Relaxed structures: In6PAs5

Shear strain was applied to In6PAs5 between [001] and [100]. The strain is the decrease of the right angle between them, in hundredths of a radian. Indices refer to the conventional cell of the ordered crystal (Pm). On the cubic axes of the simpler crystal in which P and As aren't told apart, [001] is of the type <111> and [100] is of the type <211>. Only the atoms relaxed in the strained cells.

In6PAs5 (Pm), relaxed in PBE+D4 (CP2K):
{"group": "Pm", "cell": {"a": 7.46, "b": 4.314, "c": 10.559, "beta": 90.08}, "sites": [["As", "1a", 0.0007, 0, 0.9996], ["As", "1a", 0.3351, 0, 0.6699], ["As", "1a", 0.6649, 0, 0.3297], ["As", "1b", 0.1686, 0.5, 0.3343], ["As", "1b", 0.8314, 0.5, 0.6674], ["In", "1a", 0.0005, 0, 0.2501], ["In", "1a", 0.3404, 0, 0.9211], ["In", "1a", 0.6661, 0, 0.5804], ["In", "1b", 0.1671, 0.5, 0.5859], ["In", "1b", 0.4997, 0.5, 0.243], ["In", "1b", 0.8262, 0.5, 0.9193], ["P", "1b", 0.4992, 0.5, 0.9994]]}

In6PAs5 (Pm), +1.5% shear strain between [001] and [100], relaxed in r2SCAN (VASP):
{"group": "Pm", "cell": {"a": 7.439, "b": 4.298, "c": 10.521, "beta": 90.88}, "sites": [["As", "1a", 0.0008, 0, 0.9998], ["As", "1a", 0.3352, 0, 0.6696], ["As", "1a", 0.6657, 0, 0.3304], ["As", "1b", 0.1692, 0.5, 0.3338], ["As", "1b", 0.8325, 0.5, 0.667], ["In", "1a", 0.3388, 0, 0.9207], ["In", "1a", 0.6653, 0, 0.5814], ["In", "1a", 0.9998, 0, 0.2504], ["In", "1b", 0.1668, 0.5, 0.5852], ["In", "1b", 0.4995, 0.5, 0.2437], ["In", "1b", 0.8264, 0.5, 0.9186], ["P", "1b", 0.4999, 0.5, 0.9994]]}

In6PAs5 (Pm), +1.5% shear strain between [001] and [100], relaxed in PBEsol (GPAW):
{"group": "Pm", "cell": {"a": 7.393, "b": 4.277, "c": 10.475, "beta": 90.96}, "sites": [["As", "1a", 0.0009, 0, 0.9998], ["As", "1a", 0.3353, 0, 0.6698], ["As", "1a", 0.6657, 0, 0.3304], ["As", "1b", 0.1694, 0.5, 0.3339], ["As", "1b", 0.8325, 0.5, 0.6672], ["In", "1a", 0.339, 0, 0.9208], ["In", "1a", 0.6652, 0, 0.5812], ["In", "1a", 0.9998, 0, 0.2503], ["In", "1b", 0.1668, 0.5, 0.5852], ["In", "1b", 0.4995, 0.5, 0.2433], ["In", "1b", 0.8261, 0.5, 0.9187], ["P", "1b", 0.4998, 0.5, 0.9993]]}

In6PAs5 (Pm), +1.5% shear strain between [001] and [100], relaxed in PBE+D4 (CP2K):
{"group": "Pm", "cell": {"a": 7.459, "b": 4.314, "c": 10.556, "beta": 90.97}, "sites": [["As", "1a", 0.0001, 0, 0.9997], ["As", "1a", 0.3362, 0, 0.6698], ["As", "1a", 0.6662, 0, 0.3297], ["As", "1b", 0.1701, 0.5, 0.3342], ["As", "1b", 0.8325, 0.5, 0.6674], ["In", "1a", 0.0006, 0, 0.2503], ["In", "1a", 0.3383, 0, 0.9211], ["In", "1a", 0.6659, 0, 0.5806], ["In", "1b", 0.167, 0.5, 0.5858], ["In", "1b", 0.4999, 0.5, 0.2429], ["In", "1b", 0.8244, 0.5, 0.9193], ["P", "1b", 0.4987, 0.5, 0.9993]]}

In6PAs5 (Pm), +3% shear strain between [001] and [100], relaxed in r2SCAN (VASP):
{"group": "Pm", "cell": {"a": 7.439, "b": 4.298, "c": 10.522, "beta": 91.74}, "sites": [["As", "1a", 0.0012, 0, 0.9998], ["As", "1a", 0.3358, 0, 0.6695], ["As", "1a", 0.6665, 0, 0.3304], ["As", "1b", 0.17, 0.5, 0.3339], ["As", "1b", 0.833, 0.5, 0.6671], ["In", "1a", 0.3381, 0, 0.9206], ["In", "1a", 0.6647, 0, 0.5813], ["In", "1a", 0.9995, 0, 0.2504], ["In", "1b", 0.1662, 0.5, 0.5852], ["In", "1b", 0.4991, 0.5, 0.2437], ["In", "1b", 0.8257, 0.5, 0.9187], ["P", "1b", 0.5002, 0.5, 0.9994]]}

In6PAs5 (Pm), +3% shear strain between [001] and [100], relaxed in PBEsol (GPAW):
{"group": "Pm", "cell": {"a": 7.394, "b": 4.277, "c": 10.476, "beta": 91.82}, "sites": [["As", "1a", 0.0013, 0, 0.9998], ["As", "1a", 0.3359, 0, 0.6697], ["As", "1a", 0.6665, 0, 0.3304], ["As", "1b", 0.1702, 0.5, 0.3339], ["As", "1b", 0.833, 0.5, 0.6673], ["In", "1a", 0.3383, 0, 0.9207], ["In", "1a", 0.6646, 0, 0.5812], ["In", "1a", 0.9995, 0, 0.2503], ["In", "1b", 0.1661, 0.5, 0.5852], ["In", "1b", 0.4991, 0.5, 0.2433], ["In", "1b", 0.8253, 0.5, 0.9188], ["P", "1b", 0.5002, 0.5, 0.9993]]}

In6PAs5 (Pm), +3% shear strain between [001] and [100], relaxed in PBE+D4 (CP2K):
{"group": "Pm", "cell": {"a": 7.46, "b": 4.314, "c": 10.557, "beta": 91.83}, "sites": [["As", "1a", 0.0001, 0, 0.9997], ["As", "1a", 0.3372, 0, 0.6698], ["As", "1a", 0.667, 0, 0.3297], ["As", "1b", 0.1709, 0.5, 0.3342], ["As", "1b", 0.8335, 0.5, 0.6675], ["In", "1a", 0.0002, 0, 0.2504], ["In", "1a", 0.337, 0, 0.921], ["In", "1a", 0.6658, 0, 0.5806], ["In", "1b", 0.1669, 0.5, 0.5858], ["In", "1b", 0.4994, 0.5, 0.2429], ["In", "1b", 0.8234, 0.5, 0.9193], ["P", "1b", 0.4986, 0.5, 0.9992]]}

In6PAs5 (Pm), +4.5% shear strain between [001] and [100], relaxed in r2SCAN (VASP):
{"group": "Pm", "cell": {"a": 7.44, "b": 4.298, "c": 10.523, "beta": 92.6}, "sites": [["As", "1a", 0.0015, 0, 0.9999], ["As", "1a", 0.3365, 0, 0.6695], ["As", "1a", 0.6673, 0, 0.3304], ["As", "1b", 0.1708, 0.5, 0.3339], ["As", "1b", 0.8336, 0.5, 0.6672], ["In", "1a", 0.3373, 0, 0.9205], ["In", "1a", 0.6642, 0, 0.5813], ["In", "1a", 0.9992, 0, 0.2504], ["In", "1b", 0.1656, 0.5, 0.5852], ["In", "1b", 0.4988, 0.5, 0.2437], ["In", "1b", 0.8248, 0.5, 0.9187], ["P", "1b", 0.5004, 0.5, 0.9994]]}

In6PAs5 (Pm), +4.5% shear strain between [001] and [100], relaxed in PBEsol (GPAW):
{"group": "Pm", "cell": {"a": 7.395, "b": 4.277, "c": 10.477, "beta": 92.68}, "sites": [["As", "1a", 0.0017, 0, 0.9998], ["As", "1a", 0.3365, 0, 0.6696], ["As", "1a", 0.6673, 0, 0.3305], ["As", "1b", 0.1711, 0.5, 0.334], ["As", "1b", 0.8335, 0.5, 0.6674], ["In", "1a", 0.3376, 0, 0.9207], ["In", "1a", 0.664, 0, 0.5812], ["In", "1a", 0.9991, 0, 0.2503], ["In", "1b", 0.1655, 0.5, 0.5852], ["In", "1b", 0.4987, 0.5, 0.2433], ["In", "1b", 0.8245, 0.5, 0.9188], ["P", "1b", 0.5005, 0.5, 0.9993]]}

In6PAs5 (Pm), +4.5% shear strain between [001] and [100], relaxed in PBE+D4 (CP2K):
{"group": "Pm", "cell": {"a": 7.461, "b": 4.314, "c": 10.559, "beta": 92.69}, "sites": [["As", "1a", 0.0003, 0, 0.9998], ["As", "1a", 0.3378, 0, 0.6698], ["As", "1a", 0.6679, 0, 0.3298], ["As", "1b", 0.1719, 0.5, 0.3342], ["As", "1b", 0.8341, 0.5, 0.6676], ["In", "1a", 0, 0, 0.2504], ["In", "1a", 0.336, 0, 0.9209], ["In", "1a", 0.6652, 0, 0.5806], ["In", "1b", 0.1663, 0.5, 0.5858], ["In", "1b", 0.4991, 0.5, 0.2429], ["In", "1b", 0.8225, 0.5, 0.9193], ["P", "1b", 0.4988, 0.5, 0.9991]]}
